Relaxed structures: MgScSnN3

In MgScSnN3, one N atom in 24 (next to 1 Mg, 2 Sc and 1 Sn) was replaced by C or P. All runs used one cell of 48 atoms, in which the atoms and the lattice relaxed.

MgScSnN3 (Cc), relaxed in HSE06:
{"group": "Cc", "cell": {"a": 10.427, "b": 6.005, "c": 5.37, "beta": 90.18}, "sites": [["Mg", "4a", 0.1661, 0.1622, 0.0124], ["N", "4a", 0.1686, 0.1708, 0.6216], ["N", "4a", 0.3344, 0.3417, 0.1259], ["N", "4a", 0.4969, 0.167, 0.6226], ["Sc", "4a", 0.0031, 0.3309, 0.5153], ["Sn", "4a", 0.331, 0.3271, 0.5141]]}

MgScSnN3 (Cc), relaxed in PBEsol:
{"group": "Cc", "cell": {"a": 10.439, "b": 6.013, "c": 5.353, "beta": 90.18}, "sites": [["Mg", "4a", 0.1658, 0.1627, 0.0134], ["N", "4a", 0.1677, 0.1704, 0.6211], ["N", "4a", 0.3346, 0.3403, 0.1233], ["N", "4a", 0.4977, 0.1657, 0.6235], ["Sc", "4a", 0.003, 0.3313, 0.5159], ["Sn", "4a", 0.3312, 0.3264, 0.5148]]}

MgScSnN3 (Cc), relaxed in r2SCAN:
{"group": "Cc", "cell": {"a": 10.443, "b": 6.016, "c": 5.381, "beta": 90.19}, "sites": [["Mg", "4a", 0.166, 0.1623, 0.0123], ["N", "4a", 0.1683, 0.1697, 0.6224], ["N", "4a", 0.3339, 0.3409, 0.125], ["N", "4a", 0.4976, 0.1672, 0.6226], ["Sc", "4a", 0.0031, 0.3309, 0.5155], ["Sn", "4a", 0.331, 0.3267, 0.5142]]}

MgScSnN3 (Cc), relaxed in r2SCAN+D3(BJ)-ATM:
{"group": "Cc", "cell": {"a": 10.422, "b": 6.003, "c": 5.357, "beta": 90.19}, "sites": [["Mg", "4a", 0.166, 0.1623, 0.0127], ["N", "4a", 0.1683, 0.1693, 0.6225], ["N", "4a", 0.3337, 0.3408, 0.1243], ["N", "4a", 0.4979, 0.1673, 0.6221], ["Sc", "4a", 0.0032, 0.3308, 0.516], ["Sn", "4a", 0.331, 0.3265, 0.5144]]}

C substituting for N (next to 1 Mg, 2 Sc and 1 Sn) in MgScSnN3 (Cc), 1 in 24, spin-polarized, relaxed in HSE06:
48
Lattice="0.0035 6.0311 5.3645 -0.012 -6.0207 5.3526 10.4715 0.0134 -0.0087" pbc="T T T"
Sc 10.433 -1.972 2.746
Sn 7.002 -1.938 2.741
Mg 8.732 0.999 2.743
Mg 3.502 -2.025 2.759
Sn 1.749 1.045 2.767
Sc 5.17 1.049 2.799
N 5.269 -0.985 3.343
N 8.709 -1.007 3.307
N 0.029 2.02 3.346
N 3.446 1.992 3.344
N 1.727 -0.946 3.353
N 6.963 2.067 3.355
Sn 7.036 -4.021 5.4
Sc 10.427 -4 5.428
Sn 1.748 -1.019 5.438
Mg 8.74 -0.948 5.408
Mg 3.481 2.024 5.446
Sn 7.012 1.975 5.445
Sc 10.439 2.024 5.445
Sc 5.19 4.897 5.375
Mg 8.729 5.076 5.424
Mg 3.387 -3.946 5.452
Sc 5.205 -1.012 5.461
Sn 1.77 4.988 5.453
C 5.265 -5.033 5.925
N 1.693 -5.07 6.037
N 8.726 -4.969 5.997
N 0.03 -1.992 6.019
N 3.448 -1.958 5.999
N 7.003 -2.018 6.003
N 1.73 0.966 6.045
N 5.272 1.018 6.025
N 8.72 1.049 5.996
N 0.031 4.032 6.014
N 3.448 4.015 6.025
N 6.979 3.972 6.022
Mg 3.469 -2.029 8.087
Sn 7.015 -1.968 8.085
Sc 10.429 -1.964 8.121
Mg 8.744 0.999 8.091
Sn 1.774 1.05 8.129
Sc 5.223 1.024 8.153
N 5.257 -1.032 8.634
N 8.697 -1.007 8.679
N 1.728 -0.94 8.72
N 0.044 2.022 8.689
N 3.482 1.985 8.719
N 6.997 2.097 8.671

C substituting for N (next to 1 Mg, 2 Sc and 1 Sn) in MgScSnN3 (Cc), 1 in 24, spin-polarized, relaxed in PBEsol:
48
Lattice="0.0009 6.0485 5.3315 -0.0114 -6.035 5.3161 10.4901 0.0107 -0.0106" pbc="T T T"
Sc 10.453 -1.981 2.733
Sn 7.014 -1.942 2.727
Sc 5.182 1.045 2.738
Mg 8.749 1.002 2.733
Mg 3.511 -2.021 2.754
Sn 1.749 1.055 2.754
N 1.728 -0.954 3.313
N 5.273 -0.975 3.316
N 8.734 -1.009 3.28
N 0.02 2.035 3.329
N 3.469 1.995 3.308
N 6.966 2.059 3.309
Sn 7.035 -4.041 5.375
Sc 10.444 -4.007 5.398
Mg 3.401 -3.949 5.429
Sn 1.746 -1.021 5.409
Sc 5.215 -1.004 5.429
Mg 8.756 -0.954 5.381
Mg 3.497 2.024 5.414
Sn 7.015 1.97 5.41
Sc 10.456 2.032 5.418
Sc 5.203 4.908 5.36
Sn 1.77 4.998 5.428
Mg 8.744 5.087 5.4
C 5.248 -5.055 5.845
N 7.008 -2.015 5.945
N 8.741 1.048 5.95
N 1.69 -5.074 5.978
N 8.749 -4.985 5.95
N 0.021 -2.001 5.985
N 3.462 -1.954 5.953
N 1.731 0.982 5.99
N 5.272 1.013 6.006
N 0.02 4.038 5.979
N 3.458 4.016 5.988
N 6.995 3.981 5.966
Mg 3.48 -2.03 8.043
Sn 7.025 -1.97 8.038
Mg 8.76 1.003 8.047
Sc 10.449 -1.972 8.076
Sc 5.237 1.021 8.124
Sn 1.769 1.057 8.084
N 5.26 -1.027 8.589
N 8.722 -1.007 8.617
N 1.731 -0.949 8.646
N 0.032 2.038 8.635
N 7.008 2.094 8.599
N 3.496 1.998 8.655

C substituting for N (next to 1 Mg, 2 Sc and 1 Sn) in MgScSnN3 (Cc), 1 in 24, spin-polarized, relaxed in r2SCAN:
48
Lattice="0.0031 6.0451 5.3715 -0.0113 -6.0324 5.3569 10.4888 0.0125 -0.0085" pbc="T T T"
Sn 7.015 -1.942 2.746
Mg 8.747 1.002 2.747
Mg 3.508 -2.026 2.763
Sc 10.451 -1.976 2.751
Sn 1.752 1.051 2.772
Sc 5.179 1.051 2.787
N 1.734 -0.951 3.35
N 5.272 -0.987 3.343
N 8.726 -1.003 3.315
N 3.457 2.002 3.348
N 6.977 2.065 3.35
N 0.022 2.024 3.351
Sn 7.044 -4.033 5.408
Sc 10.444 -4.007 5.435
Sn 1.752 -1.021 5.444
Mg 8.755 -0.951 5.415
Sn 7.021 1.976 5.449
Sc 5.201 4.906 5.39
Mg 8.744 5.087 5.432
Mg 3.397 -3.952 5.459
Sc 5.213 -1.011 5.467
Mg 3.49 2.028 5.45
Sc 10.456 2.029 5.455
Sn 1.774 4.998 5.462
C 5.261 -5.043 5.918
N 1.698 -5.074 6.038
N 8.742 -4.985 6.006
N 0.023 -1.992 6.026
N 3.455 -1.964 6.009
N 7.017 -2.018 6.004
N 1.738 0.974 6.047
N 5.274 1.022 6.037
N 8.736 1.044 6.006
N 0.024 4.044 6.021
N 3.454 4.016 6.038
N 6.999 3.983 6.025
Mg 3.478 -2.03 8.097
Sn 7.027 -1.968 8.095
Sc 10.447 -1.968 8.133
Mg 8.759 1.002 8.101
Sn 1.776 1.056 8.14
Sc 5.233 1.026 8.167
N 5.26 -1.033 8.647
N 8.714 -1.001 8.692
N 1.736 -0.945 8.723
N 0.036 2.027 8.697
N 3.49 1.999 8.731
N 7.013 2.097 8.676

C substituting for N (next to 1 Mg, 2 Sc and 1 Sn) in MgScSnN3 (Cc), 1 in 24, spin-polarized, relaxed in r2SCAN+D3(BJ)-ATM:
48
Lattice="0.0039 6.0329 5.3489 -0.0109 -6.0205 5.3347 10.4671 0.0129 -0.0072" pbc="T T T"
Sc 10.428 -1.971 2.743
Sn 7.002 -1.936 2.736
Mg 8.729 1 2.738
Mg 3.502 -2.022 2.756
Sn 1.75 1.05 2.759
Sc 5.168 1.05 2.783
N 1.733 -0.951 3.332
N 5.258 -0.985 3.33
N 8.708 -0.997 3.303
N 0.02 2.019 3.334
N 3.449 2.001 3.335
N 6.967 2.061 3.334
Sn 7.031 -4.027 5.387
Sc 10.42 -4 5.416
Mg 3.39 -3.945 5.438
Sn 1.75 -1.021 5.423
Mg 8.738 -0.948 5.395
Mg 3.484 2.025 5.43
Sn 7.01 1.973 5.429
Sc 10.434 2.024 5.436
Sc 5.189 4.897 5.368
Sn 1.772 4.986 5.441
Mg 8.727 5.077 5.413
Sc 5.202 -1.011 5.45
C 5.248 -5.033 5.895
N 1.696 -5.064 6.006
N 8.724 -4.979 5.982
N 0.02 -1.988 5.998
N 3.449 -1.964 5.984
N 7.006 -2.013 5.975
N 1.738 0.974 6.017
N 5.261 1.022 6.007
N 8.719 1.04 5.983
N 0.022 4.036 5.993
N 3.449 4.005 6.015
N 6.987 3.978 5.996
Mg 3.471 -2.027 8.065
Sn 7.016 -1.964 8.062
Sc 10.425 -1.962 8.103
Sc 5.223 1.026 8.134
Mg 8.743 1 8.071
Sn 1.774 1.054 8.106
N 5.247 -1.03 8.605
N 7.002 2.091 8.635
N 8.697 -0.996 8.657
N 1.736 -0.945 8.684
N 0.034 2.022 8.658
N 3.486 1.997 8.695

P substituting for N (next to 1 Mg, 2 Sc and 1 Sn) in MgScSnN3 (Cc), 1 in 24, relaxed in HSE06:
48
Lattice="0.0095 6.0428 5.3754 0.0149 -6.0546 5.3887 10.5504 -0.0047 0.0236" pbc="T T T"
Mg 3.547 -1.992 2.753
Sc 10.522 -1.994 2.776
Sn 7.045 -1.937 2.794
Mg 8.814 0.984 2.768
Sn 1.797 1.067 2.764
Sc 5.24 0.996 3.243
N 8.782 -1.03 3.332
N 1.743 -0.935 3.34
N 0.051 2.033 3.325
N 5.322 -1.082 3.543
N 3.458 1.99 3.472
N 7.07 2.063 3.47
Mg 3.283 -3.87 5.29
Sc 5.248 4.688 5.271
Sn 7.239 -4.02 5.391
Sn 1.746 -1.005 5.43
Mg 8.851 -0.966 5.441
Sc 10.549 -4.03 5.494
Sc 10.538 2.024 5.458
Sn 1.799 5.018 5.454
Mg 8.814 5.071 5.474
Sc 5.267 -1.12 5.644
Mg 3.458 2.013 5.578
Sn 7.143 1.95 5.562
N 0.046 -1.995 6.04
N 3.413 -1.968 6.03
N 5.337 0.989 6.004
N 0.06 4.045 6.024
N 3.479 4.038 6.028
N 1.728 -5.085 6.064
P 5.217 -5.084 6.071
N 8.868 -5.014 6.052
N 7.156 -2.058 6.066
N 1.703 0.959 6.06
N 8.85 1.018 6.06
N 7.052 3.951 6.087
Mg 3.483 -2.108 8.105
Sn 7.15 -2.04 8.14
Sn 1.759 1.028 8.13
Mg 8.859 0.964 8.147
Sc 10.542 -1.998 8.18
Sc 5.266 1.012 8.215
N 5.333 -1.097 8.56
N 3.479 2 8.594
N 0.062 2.032 8.731
N 7.097 2.079 8.675
N 1.765 -0.955 8.756
N 8.805 -1.045 8.76

P substituting for N (next to 1 Mg, 2 Sc and 1 Sn) in MgScSnN3 (Cc), 1 in 24, relaxed in PBEsol:
48
Lattice="0.01 6.0493 5.3582 0.017 -6.0618 5.3722 10.5559 -0.0061 0.0261" pbc="T T T"
Mg 3.556 -1.986 2.748
Sc 10.531 -2.001 2.773
Sn 7.047 -1.935 2.79
Mg 8.822 0.987 2.768
Sn 1.799 1.072 2.757
Sc 5.246 0.994 3.243
N 8.8 -1.03 3.322
N 1.743 -0.947 3.317
N 0.044 2.043 3.317
N 7.071 2.052 3.446
N 5.318 -1.077 3.545
N 3.473 1.995 3.463
Sc 5.258 4.688 5.245
Mg 3.285 -3.872 5.268
Sn 7.235 -4.035 5.379
Sn 1.746 -1.012 5.416
Mg 8.859 -0.973 5.43
Sc 10.544 2.028 5.445
Sn 1.799 5.019 5.443
Sc 10.555 -4.03 5.483
Mg 8.823 5.072 5.466
Sc 5.271 -1.115 5.638
Sn 7.145 1.949 5.552
Mg 3.469 2.013 5.573
N 1.726 -5.082 6.03
N 8.881 -5.026 6.036
N 7.153 -2.057 6.034
N 0.038 -2.004 6.029
N 3.426 -1.974 6.012
N 1.701 0.97 6.026
N 5.335 0.982 5.993
N 8.867 1.011 6.041
N 0.054 4.042 6.01
N 3.496 4.042 6.008
P 5.21 -5.104 6.064
N 7.06 3.965 6.056
Mg 3.489 -2.109 8.087
Sn 7.156 -2.041 8.119
Sn 1.757 1.032 8.108
Mg 8.868 0.966 8.129
Sc 10.55 -2.005 8.161
Sc 5.27 1.008 8.188
N 5.331 -1.089 8.528
N 3.494 2.007 8.556
N 7.093 2.068 8.635
N 1.764 -0.968 8.717
N 8.823 -1.042 8.735
N 0.054 2.042 8.71

P substituting for N (next to 1 Mg, 2 Sc and 1 Sn) in MgScSnN3 (Cc), 1 in 24, relaxed in r2SCAN:
48
Lattice="0.0106 6.0537 5.3865 0.0157 -6.0667 5.401 10.5678 -0.0044 0.0254" pbc="T T T"
Mg 3.553 -1.997 2.76
Sc 10.539 -1.998 2.785
Sn 7.059 -1.938 2.801
Mg 8.83 0.987 2.776
Sn 1.801 1.07 2.769
Sc 5.249 0.997 3.247
N 8.801 -1.024 3.347
N 1.751 -0.943 3.345
N 0.044 2.036 3.332
N 3.467 2.001 3.482
N 7.087 2.061 3.471
N 5.322 -1.087 3.552
Mg 3.289 -3.879 5.302
Sc 5.259 4.695 5.282
Sn 7.256 -4.029 5.403
Sn 1.75 -1.011 5.443
Sc 10.566 -4.036 5.508
Mg 8.866 -0.969 5.454
Sc 10.555 2.027 5.473
Sn 1.803 5.023 5.469
Mg 8.831 5.079 5.488
Mg 3.469 2.015 5.589
Sn 7.156 1.952 5.573
Sc 5.274 -1.119 5.66
N 3.42 -1.98 6.05
N 5.341 0.994 6.018
N 3.49 4.037 6.048
N 0.053 4.053 6.037
N 1.733 -5.09 6.072
P 5.228 -5.093 6.085
N 8.886 -5.031 6.074
N 7.17 -2.057 6.075
N 0.038 -1.997 6.054
N 1.711 0.965 6.068
N 8.867 1.012 6.078
N 7.072 3.963 6.095
Mg 3.491 -2.11 8.125
Sn 1.763 1.03 8.148
Sn 7.164 -2.041 8.159
Sc 10.56 -2.002 8.201
Sc 5.274 1.013 8.232
Mg 8.875 0.967 8.165
N 5.336 -1.099 8.576
N 3.488 2.01 8.618
N 0.055 2.033 8.749
N 7.112 2.076 8.69
N 1.773 -0.965 8.773
N 8.823 -1.038 8.787

P substituting for N (next to 1 Mg, 2 Sc and 1 Sn) in MgScSnN3 (Cc), 1 in 24, relaxed in r2SCAN+D3(BJ)-ATM:
48
Lattice="0.0109 6.0406 5.3611 0.0167 -6.054 5.376 10.5485 -0.0051 0.0266" pbc="T T T"
Mg 3.548 -1.99 2.75
Sc 10.52 -1.993 2.776
Sn 7.046 -1.932 2.792
Mg 8.815 0.985 2.767
Sn 1.8 1.069 2.756
Sc 5.239 0.994 3.241
N 8.786 -1.02 3.331
N 1.75 -0.941 3.325
N 0.043 2.031 3.313
N 5.311 -1.086 3.538
N 3.461 2 3.468
N 7.076 2.054 3.453
Mg 3.283 -3.87 5.276
Sc 5.251 4.682 5.255
Sn 7.242 -4.024 5.379
Sn 1.748 -1.011 5.418
Mg 8.851 -0.969 5.431
Sn 1.802 5.012 5.447
Sc 10.546 -4.029 5.488
Sc 10.535 2.021 5.45
Mg 8.816 5.067 5.467
Sc 5.264 -1.12 5.643
Sn 7.145 1.946 5.552
Mg 3.464 2.011 5.57
N 1.733 -5.078 6.038
N 8.869 -5.024 6.046
N 7.159 -2.055 6.044
N 0.037 -1.992 6.024
N 3.413 -1.978 6.021
N 1.709 0.963 6.035
N 5.329 0.992 5.986
N 0.052 4.044 6.005
N 3.486 4.029 6.02
P 5.217 -5.086 6.056
N 8.854 1.005 6.05
N 7.062 3.956 6.065
Mg 3.484 -2.106 8.089
Sn 7.155 -2.038 8.123
Sn 1.76 1.029 8.112
Mg 8.86 0.964 8.131
Sc 10.541 -1.998 8.168
Sc 5.265 1.011 8.197
N 5.326 -1.099 8.526
N 3.482 2.008 8.573
N 7.1 2.07 8.644
N 1.773 -0.963 8.73
N 8.809 -1.034 8.747
N 0.054 2.028 8.706
